Relaxed structures: AuOCl

One point defect at a time was put into AuOCl: O vacancy; Cl-on-Au antisite. The perfect cell has 36 atoms. Its lattice was held, and the atoms relaxed.

AuOCl (R-3), relaxed in HSE06:
{"group": "R-3", "cell": {"a": 13.728, "c": 6.483}, "sites": [["Au", "18f", 0.0594, 0.5888, 0.1714], ["Cl", "18f", 0.0692, 0.8878, 0.7944], ["O", "18f", 0.0153, 0.4285, 0.1125]]}

AuOCl (R-3), relaxed in PBEsol:
{"group": "R-3", "cell": {"a": 13.627, "c": 6.424}, "sites": [["Au", "18f", 0.059, 0.5893, 0.1739], ["Cl", "18f", 0.0678, 0.8851, 0.8037], ["O", "18f", 0.0111, 0.4258, 0.1175]]}

AuOCl (R-3), relaxed in r2SCAN:
{"group": "R-3", "cell": {"a": 13.682, "c": 6.47}, "sites": [["Au", "18f", 0.0587, 0.589, 0.1733], ["Cl", "18f", 0.0684, 0.8858, 0.8012], ["O", "18f", 0.0118, 0.426, 0.1165]]}

A neutral O vacancy in AuOCl (R-3), 36-atom cell, relaxed in HSE06:
35
Lattice="0 -7.9259 -4.3218 6.8641 -3.963 4.3218 -6.8641 -3.963 4.3218" pbc="T T T"
Au 2.107 -10.466 -1.242
Au 0.816 -4.625 -1.054
Au -3.127 -8.852 -0.919
O 4.115 -6.725 0.71
O -0.977 -11.966 0.765
O -3.017 -4.891 0.798
Cl 1.482 -10.212 0.901
Cl -1.848 -8.696 0.906
Cl 0.364 -5.698 0.863
Au 3.615 -4.79 1.015
Au -4.435 -6.272 1.158
O 2.983 -2.902 1.243
Cl -4.857 -11.047 1.299
Cl 5.114 -10.45 1.338
Cl -0.315 -2.073 1.271
Au 0.85 -12.475 1.369
O -5.798 -7.707 1.431
O 2.751 -13.022 1.655
O -3.022 -12.793 2.863
O 5.768 -8.051 2.922
Cl -5.159 -5.321 3.041
Cl 4.693 -4.667 2.982
O -2.654 -2.836 3.001
Au -3.616 -10.946 3.157
Au -0.614 -3.158 3.205
Au 4.467 -9.514 3.263
Cl -1.723 -6.408 3.421
O -4.126 -9.011 3.515
Cl -0.295 -9.982 3.562
Cl 2.072 -7.034 3.594
O 3.11 -10.937 3.674
Au -2.424 -5.471 5.348
Au -0.837 -11.121 5.402
Au 3.26 -6.986 5.499
Cl 0.181 -6.472 6.602

A neutral O vacancy in AuOCl (R-3), 36-atom cell, relaxed in PBEsol:
35
Lattice="0 -7.8673 -4.2829 6.8133 -3.9337 4.2829 -6.8133 -3.9337 4.2829" pbc="T T T"
Au 2.087 -10.336 -1.217
Au 0.807 -4.587 -1.013
Au -3.112 -8.796 -0.91
O -0.973 -11.832 0.783
O 4.034 -6.702 0.759
O -2.945 -4.894 0.829
Cl 1.491 -10.082 0.94
Cl 0.374 -5.609 0.945
Cl -1.913 -8.65 0.978
Au 3.573 -4.742 1.044
Au -4.412 -6.246 1.158
O 2.912 -2.852 1.21
Cl -0.295 -2.066 1.217
Au 0.877 -12.37 1.332
Cl -4.821 -10.988 1.263
Cl 5.076 -10.322 1.258
O -5.76 -7.706 1.391
O 2.802 -12.891 1.564
O -2.986 -12.739 2.881
O 5.708 -7.942 2.945
Cl 4.655 -4.577 3.013
O -2.666 -2.857 2.991
Au -3.6 -10.88 3.144
Cl -5.141 -5.31 3.058
Au 4.433 -9.442 3.221
Au -0.584 -3.148 3.162
Cl -1.705 -6.333 3.349
Cl -0.341 -9.944 3.472
O -4.071 -8.93 3.474
Cl 2.117 -7.025 3.481
O 3.043 -10.855 3.604
Au -2.395 -5.424 5.293
Au -0.85 -11.045 5.353
Au 3.26 -6.953 5.422
Cl 0.23 -6.481 6.452

A neutral O vacancy in AuOCl (R-3), 36-atom cell, relaxed in r2SCAN:
35
Lattice="0 -7.8992 -4.3136 6.8409 -3.9496 4.3136 -6.8409 -3.9496 4.3136" pbc="T T T"
Au 2.102 -10.391 -1.23
Au 0.815 -4.609 -1.032
Au -3.13 -8.835 -0.92
O -0.981 -11.879 0.785
O 4.062 -6.733 0.752
O -2.967 -4.9 0.815
Cl 1.506 -10.102 0.933
Cl 0.371 -5.667 0.913
Cl -1.906 -8.686 0.961
Au 3.591 -4.771 1.043
Au -4.421 -6.269 1.16
O 2.936 -2.875 1.226
Cl -0.316 -2.083 1.222
Cl -4.839 -11.022 1.277
Cl 5.102 -10.392 1.285
Au 0.871 -12.403 1.36
O -5.776 -7.729 1.405
O 2.796 -12.941 1.592
O -2.99 -12.779 2.892
O 5.734 -7.99 2.95
Cl 4.671 -4.632 3.025
O -2.676 -2.866 3.002
Cl -5.144 -5.327 3.066
Au -3.607 -10.921 3.163
Au 4.447 -9.484 3.241
Au -0.595 -3.162 3.182
Cl -1.707 -6.372 3.391
Cl -0.326 -9.967 3.521
O -4.088 -8.965 3.5
Cl 2.089 -7.033 3.527
O 3.058 -10.902 3.634
Au -2.408 -5.444 5.334
Au -0.846 -11.094 5.391
Au 3.264 -6.971 5.46
Cl 0.22 -6.456 6.58

A neutral Cl-on-Au antisite in AuOCl (R-3), 36-atom cell, relaxed in HSE06:
36
Lattice="0 -7.9259 -4.3218 6.8641 -3.963 4.3218 -6.8641 -3.963 4.3218" pbc="T T T"
Au -3.229 -8.811 -1.1
Au 0.825 -4.687 -1.052
Au 2.389 -10.27 -1.04
O 4.141 -6.814 0.749
O -3.061 -4.895 0.707
O -1.112 -12.093 0.817
Cl 1.686 -9.261 0.829
Cl -2.066 -8.706 0.808
Cl 0.285 -5.774 0.825
Au 0.769 -12.581 1.084
Au -4.449 -6.287 1.107
Au 3.633 -4.911 1.134
Cl 5.156 -10.547 1.328
O 2.731 -12.989 1.371
Cl -4.836 -11.103 1.352
O -5.764 -7.747 1.434
Cl -0.167 -2.235 1.424
O 3.033 -3.041 1.455
O -2.659 -2.752 2.787
O -3.045 -12.875 2.939
O 5.794 -8.112 2.897
Cl 0.35 -13.689 2.984
Cl -5.124 -5.296 3.002
Cl 4.853 -4.794 3.01
Cl -0.814 -3.198 3.126
Au -3.63 -10.993 3.236
Au 4.444 -9.548 3.203
Cl -0.303 -10.083 3.5
Cl 1.964 -7.1 3.483
Cl -1.704 -6.611 3.537
O 3.019 -10.911 3.569
O -4.123 -9.083 3.608
O 0.996 -3.752 3.554
Au 3.217 -6.973 5.328
Au -0.801 -11.19 5.377
Au -2.395 -5.623 5.42

A neutral Cl-on-Au antisite in AuOCl (R-3), 36-atom cell, relaxed in PBEsol:
36
Lattice="0 -7.8673 -4.2829 6.8133 -3.9337 4.2829 -6.8133 -3.9337 4.2829" pbc="T T T"
Au 2.394 -10.201 -1.021
Au -3.229 -8.751 -1.044
Au 0.817 -4.65 -1.019
O -1.096 -11.941 0.778
O 4.062 -6.794 0.767
O -2.996 -4.883 0.758
Cl 1.696 -9.223 0.875
Cl -2.086 -8.631 0.882
Cl 0.308 -5.732 0.878
Au 0.791 -12.476 1.075
Au -4.429 -6.253 1.13
Au 3.605 -4.863 1.129
Cl -4.774 -11.014 1.264
Cl 5.104 -10.44 1.27
Cl -0.168 -2.195 1.316
O 2.745 -12.868 1.35
O -5.726 -7.739 1.397
O 2.989 -2.988 1.396
O -2.724 -2.785 2.847
O -2.969 -12.776 2.91
O 5.73 -8.007 2.909
Cl 0.349 -13.569 2.993
Cl -5.103 -5.288 3.047
Cl 4.801 -4.741 3.028
Cl -0.824 -3.191 3.096
Au -3.598 -10.905 3.175
Au 4.404 -9.472 3.173
Cl -0.334 -10.034 3.409
Cl 2.002 -7.068 3.403
Cl -1.699 -6.55 3.426
O 2.945 -10.82 3.525
O -4.064 -8.976 3.54
O 1.069 -3.794 3.5
Au -0.816 -11.115 5.316
Au 3.199 -6.938 5.294
Au -2.374 -5.555 5.32

A neutral Cl-on-Au antisite in AuOCl (R-3), 36-atom cell, relaxed in r2SCAN:
36
Lattice="0 -7.8992 -4.3136 6.8409 -3.9496 4.3136 -6.8409 -3.9496 4.3136" pbc="T T T"
Au -3.241 -8.791 -1.058
Au 2.405 -10.245 -1.028
Au 0.822 -4.664 -1.033
O -3.01 -4.897 0.748
O -1.105 -11.996 0.795
O 4.09 -6.817 0.766
Cl 1.701 -9.255 0.868
Cl -2.082 -8.676 0.87
Cl 0.303 -5.754 0.865
Au 0.789 -12.525 1.084
Au -4.438 -6.277 1.128
Au 3.618 -4.885 1.135
Cl -4.803 -11.056 1.294
Cl 5.129 -10.495 1.292
Cl -0.197 -2.206 1.338
O 2.749 -12.925 1.366
O -5.743 -7.762 1.41
O 3.002 -3.006 1.417
O -2.99 -12.825 2.931
O 5.756 -8.047 2.918
O -2.73 -2.799 2.86
Cl 0.341 -13.626 3.006
Cl -5.118 -5.299 3.046
Cl 4.826 -4.766 3.036
Cl -0.833 -3.206 3.119
Au -3.61 -10.946 3.205
Au 4.423 -9.511 3.194
Cl 2.006 -7.088 3.438
Cl -0.322 -10.064 3.45
Cl -1.705 -6.573 3.471
O 1.072 -3.805 3.533
O 2.968 -10.87 3.552
O -4.083 -9.014 3.573
Au 3.215 -6.962 5.329
Au -0.813 -11.161 5.355
Au -2.389 -5.578 5.371
